Crystal record: ErCrSi3 (P63/mmc)

The starting structure is that of CeTiGe3 (P63/mmc), with Ce replaced by Er, Ti replaced by Cr, and Ge replaced by Si.

Method
VASP relaxed the atoms and the lattice in PBE, with PBE PAW potentials (Si, Cr_pv, Er_3), a 520 eV cutoff, Gaussian smearing of 0.1 eV and 5×5×5 k-points along the computed cell's own vectors. The spins are collinear and spin–orbit coupling is left out, so no moment has an orbital part. An atom's moment is the part within a sphere round it, so the atoms' moments needn't add up to the cell's. In a test, such moments on V to Ni lay typically 0.2 to 0.4 μB from measured ordered moments. In a test, a search of spin orders like the one below ended with antiparallel spins for three in four known antiferromagnets, and with parallel ones for seven in eight ferromagnets.

Computing times, on virtual CPUs of a shared server
Method | k-points | Work | Runs | Total CPU time
PBE (VASP) | 5×5×5 | 1 cell of 10 atoms, relaxed | 7 | 2 h
A total includes any relaxation, mostly from another method's geometry, and further runs for band edges, spin states, other properties or references, whose cells and meshes can differ.

The 4f electrons of Er are frozen in the core, as in Er³⁺, so no computed moment includes theirs. By Hund's rules the free ion has 9 μB, from spin and orbit together, and a crystal's field can lower that. The PBE formation energy is against the pure elements, each relaxed by the same method, and has no fitted corrections. In a test on known compounds, such values lay typically 0.05 eV per atom from measured enthalpies, and over 0.18 in one case of ten. It doesn't show whether the crystal is stable against other compounds.

Structure
The crystal is hexagonal, P63/mmc (No. 194), with a = 5.831 Å, c = 5.523 Å. These and the sites are of the conventional cell, and the computed one has 10 atoms.

Element | Site | Position | Spin moment in PBE, without the 4f electrons of Er (μB)
Si | 6h | 0.3916, 0.1958, 1/4 | −0.02
Cr | 2a | 0, 0, 0 | 1.34
Er | 2c | 1/3, 2/3, 1/4 | −0.07

Results
Property | Method and value
Net spin moment of the 10-atom cell, without the 4f electrons of Er | PBE gives 2.55 μB
Formation energy | PBE gives −0.430 eV/atom
Volume | PBE gives 16.26 Å³ per atom

In PBE the state given has parallel spins, and no gap or one of under 0.1 eV. Its spins started with sizes of 3 μB on Cr. The crystal was first relaxed from a start with parallel spins, and two other patterns of signs were then tried at that geometry. The first state is the one given. The nearest other had antiparallel spins that cancel, and lay 3 meV per atom of Cr above it. So small a difference leaves the true order open. The relaxation kept the symmetry of the atoms and their starting spins. Any distortions of under 0.02 Å were then averaged out.